Ti2NbMoCo4Al4 (Cm)

This crystal was modelled from TiTaCo2Al2 (Amm2; itself made from TiAl2 by substitution) by replacing 50% of the Ta by Nb in an ordered pattern, then replacing Ta by Mo.

How was it computed?
r2SCAN: meta-GGA DFT (VASP), gave the structure
PBEsol: plane-wave DFT (VASP), relaxed for itself
SevenNet-l3i5: machine-learned potential, relaxed for itself

Computing times, on virtual CPUs of a shared Intel Xeon server
Method | k-points | One run
r2SCAN (VASP) | 7×7×5 | not given
r2SCAN (GPAW) | 7×7×5 | 5.6 min on 8 CPUs
PBEsol (VASP) | 7×7×5 | not given
SevenNet-l3i5 | n/a | under 1 s on 1 CPU
One run is the wall time to compute the 12-atom cell from scratch, at fixed geometry with those k-points, plus any analysis of its bands, orbitals and charges, which differs between methods.

The properties listed below are for a state with no moment on Co. The density of states is a broadened average over interpolated bands, and can be 20% or more from the value at the Fermi level itself.

Where are the atoms?
{"space_group": "Cm (No. 8)", "abc_angstrom": [5.822, 8.501, 6.702], "angles": [90, 102.55, 90], "sites": [["Al", "4b", 0.4985, 0.2542, 0.9934], ["Al", "4b", 0.3453, 0.2499, 0.3821], ["Ti", "2a", 0.9172, 0, 0.6684], ["Ti", "2a", 0.4179, 0, 0.6721], ["Co", "2a", 0.7441, 0, 0.9701], ["Co", "2a", 0.2411, 0, 0.9685], ["Co", "4b", 0.1705, 0.2512, 0.6818], ["Nb", "2a", 0.5729, 0, 0.2929], ["Mo", "2a", 0.0782, 0, 0.3133]]}

What is known of its stability?
At 0 K, SevenNet-l3i5 finds no imaginary vibration in a supercell of 48 atoms.

What does the calculation predict?
Property | Method and value
Formation energy (eV/atom) | r2SCAN gives −0.282, PBEsol gives −0.339, SevenNet-l3i5 gives −0.401
Volume per atom (Å³) | r2SCAN gives 13.49, PBEsol gives 13.33, SevenNet-l3i5 gives 13.74
Bulk modulus (GPa) | SevenNet-l3i5 gives 155
Density of states within 0.4 eV of E_F (states/eV per atom) | r2SCAN gives 0.63, PBEsol gives 0.69

It has no band gap in r2SCAN.